Relaxed structures: Si3C2Ge

A uniaxial stress strained Si3C2Ge along [110]. Positive strain is tensile. Indices refer to the conventional cell of the ordered crystal (I-4m2). The atoms and the rest of the lattice relaxed, so that the only stress is the imposed one.

Si3C2Ge (I-4m2), -1.6% uniaxial strain along [110], relaxed in PBEsol (VASP):
{"group": "F222", "cell": {"a": 4.539, "b": 4.635, "c": 14.86}, "sites": [["C", "8g", 0, 0, 0.1797], ["Ge", "4b", 0, 0, 0.5], ["Si", "4d", 0.25, 0.25, 0.75], ["Si", "8h", 0.25, 0.25, 0.1113]]}

Si3C2Ge (I-4m2), -0.8% uniaxial strain along [110], relaxed in PBEsol (VASP):
{"group": "F222", "cell": {"a": 4.576, "b": 4.623, "c": 14.829}, "sites": [["C", "8g", 0, 0, 0.1797], ["Ge", "4b", 0, 0, 0.5], ["Si", "4d", 0.25, 0.25, 0.75], ["Si", "8h", 0.25, 0.25, 0.1113]]}

Si3C2Ge (I-4m2), +0.8% uniaxial strain along [110], relaxed in PBEsol (VASP):
{"group": "F222", "cell": {"a": 4.598, "b": 4.65, "c": 14.776}, "sites": [["C", "8g", 0, 0, 0.1798], ["Ge", "4b", 0, 0, 0.5], ["Si", "4c", 0.25, 0.25, 0.25], ["Si", "8h", 0.25, 0.25, 0.6112]]}

Si3C2Ge (I-4m2), +1.6% uniaxial strain along [110], relaxed in PBEsol (VASP):
{"group": "F222", "cell": {"a": 4.588, "b": 4.687, "c": 14.747}, "sites": [["C", "8g", 0, 0, 0.1798], ["Ge", "4b", 0, 0, 0.5], ["Si", "4c", 0.25, 0.25, 0.25], ["Si", "8h", 0.25, 0.25, 0.6111]]}

Si3C2Ge (I-4m2), +1.6% uniaxial strain along [110], other dimensions held, relaxed in PBEsol (VASP):
{"group": "F222", "cell": {"a": 4.613, "b": 4.687, "c": 14.8}, "sites": [["C", "8g", 0, 0, 0.1798], ["Ge", "4b", 0, 0, 0.5], ["Si", "4c", 0.25, 0.25, 0.25], ["Si", "8h", 0.25, 0.25, 0.6111]]}
